Crystal record: RuCuGa4 (Pmmm)

The starting structure is that of RuB2 (Pmmn), with half of the Ru replaced by Cu and B replaced by Ga in one ordered arrangement.

How was it computed?
GPAW relaxed the cell in LDA, with GPAW's LDA PAW data sets, plane waves to 550 eV, Gaussian smearing of 0.1 eV. A copy was also relaxed with the machine-learned potential MACE-MPA-0.

Computing times, on virtual CPUs of a shared server
Method | k-points | One run
LDA (GPAW) | 12×9×6 | 2.2 min on 2 CPUs
r2SCAN (GPAW) | 12×9×6 | 3.3 min on 8 CPUs
MACE-MPA-0 | n/a | under 1 s on 1 CPU
One run is the wall time to compute the 6-atom cell from scratch, at fixed geometry with those k-points, plus any analysis of its bands, orbitals and charges, which differs between methods.

The density of states is a broadened average over interpolated bands, and can be 20% or more from the value at the Fermi level itself. The k-mesh alone can make changes of about 3% in the density of states, so its trend here is hardly resolved.

Where are the atoms?
The crystal is orthorhombic (Pmmm). Its primitive cell in POSCAR format:
RuCuGa4
1.0
-3.1397 0 0
0 -4.3412 0
0 0 6.5656
Cu Ga Ru
1 4 1
Direct
0.5 0.25 0.5
0 0.25 0.8006
0.5 0.75 0.6992
0 0.25 0.1994
0.5 0.75 0.3008
0 0.75 0

What is known of its stability?
At 0 K, MACE-MPA-0 finds no imaginary vibration in a supercell of 24 atoms.

What does the calculation predict?
Formation energy (eV/atom): LDA gives −0.151, MACE-MPA-0 gives −0.166
Volume per atom (Å³): LDA gives 14.92, MACE-MPA-0 gives 16.00
Bulk modulus (GPa): MACE-MPA-0 gives 92
Density of states at E_F (states/eV per atom): LDA gives 0.35

It has no band gap in LDA, and the states at the Fermi level are mainly Ru d and Ga p.